Computed properties of FeGe4S2Te3 (Cm)

This crystal was built from SnGe4S2Te3 (Cm; itself made from GeTe by substitution) by replacing Sn by Fe.

Method
Structure relaxed by PBEsol in the program GPAW. Also run on that structure: r2SCAN (VASP). Relaxed separately: the machine-learned potential SevenNet-l3i5.

Computing times, on virtual CPUs of a shared Intel Xeon server
Method | k-points | One run
PBEsol (GPAW) | 10×10×2 | 3 min on 8 CPUs
r2SCAN (VASP) | 10×10×2 | not given
SevenNet-l3i5 | n/a | under 1 s on 1 CPU
One run is the wall time to compute the 10-atom cell from scratch, at fixed geometry with those k-points, plus any analysis of its bands, orbitals and charges, which differs between methods.

A machine-learned potential finds that this structure, once disturbed, distorts and gains at least 32 meV per atom. The formation energy's elemental references include the S8 molecule. The density of states is a broadened average over interpolated bands, and can be 20% or more from the value at the Fermi level itself. The spins were started parallel, and another order may lie lower.

Structure
The crystal is monoclinic (Cm). Its primitive cell in POSCAR format:
FeGe4S2Te3
1.0
3.51 -1.9456 -0.1341
3.51 1.9456 -0.1341
-2.212 0 16.094
S Ge Fe Te
2 4 1 3
Direct
0.3038 0.3038 0.8843
0.9098 0.9098 0.6885
0.9754 0.9754 0.9729
0.5428 0.5428 0.7875
0.8425 0.8425 0.4214
0.4141 0.4141 0.1972
0.2146 0.2146 0.6455
0.5754 0.5754 0.5286
0.1507 0.1507 0.309
0.7179 0.7179 0.0862

Stability
At 0 K, SevenNet-l3i5 finds no imaginary vibration in a supercell of 40 atoms.

Properties
Property | PBEsol | SevenNet-l3i5 | r2SCAN
Formation energy (eV/atom) | −0.069 | −0.047 | n/a
Spin moment per atom (μB) | 0.32 | n/a | 0.34
Volume per atom (Å³) | 21.87 | 22.44 | n/a
Bulk modulus (GPa) | n/a | 30 | n/a
Density of states at E_F (states/eV per atom) | 0.43 | n/a | 0.30

It has no band gap in PBEsol, and the states at the Fermi level are mainly Fe d. The hybrid HSE06 in the program VASP has no result, as it failed a test of convergence.